Trigonal Pd3In3Sn2 from first principles

Pd3In3Sn2 was derived from Ni3Cu3Sn2 (R3m; itself made from Cu3Sn by substitution) by replacing Ni by Pd, then replacing Cu by In.

How was it computed?
We optimised the atoms and lattice with plane-wave PBE in GPAW, keeping the symmetry. For comparison we relaxed it with the machine-learned potential PET-OMat-S.

Computing times, on virtual CPUs of a shared server
Method | k-points | One run
PBE (GPAW) | 10×10×10 | 10 min on 8 CPUs
PET-OMat-S | n/a | under 1 s on 1 CPU
One run is the wall time to compute the 8-atom cell from scratch, at fixed geometry with those k-points, plus any analysis of its bands, orbitals and charges, which differs between methods.

An atom moved by 1.6 Å as the cell relaxed, so its bonds may not be those that it was built with. The cell's proportions changed by 36% as it relaxed. A machine-learned potential finds that this structure, once disturbed, distorts and gains at least 40 meV per atom. The density of states is a broadened average over interpolated bands, and can be 20% or more from the value at the Fermi level itself.

Where are the atoms?
Trigonal, R3m (No. 160, hexagonal axes), with a = 4.532 Å, c = 30.398 Å
Pd 3a (0, 0, 0.3271), 3a (0, 0, 0.2256), 3a (0, 0, 0.6158)
In 3a (0, 0, 0.7393), 3a (0, 0, 0.1320), 3a (0, 0, 0.9204)
Sn 3a (0, 0, 0.0181), 3a (0, 0, 0.5217)

What does the calculation predict?
Formation energy (eV/atom): PBE gives −0.240, PET-OMat-S gives −0.252
Volume per atom (Å³): PBE gives 22.52, PET-OMat-S gives 22.43
Density of states at E_F (states/eV per atom): PBE gives 0.39

It has no band gap in PBE.

What is known of its stability?
At 0 K, PET-OMat-S finds it unstable against strain.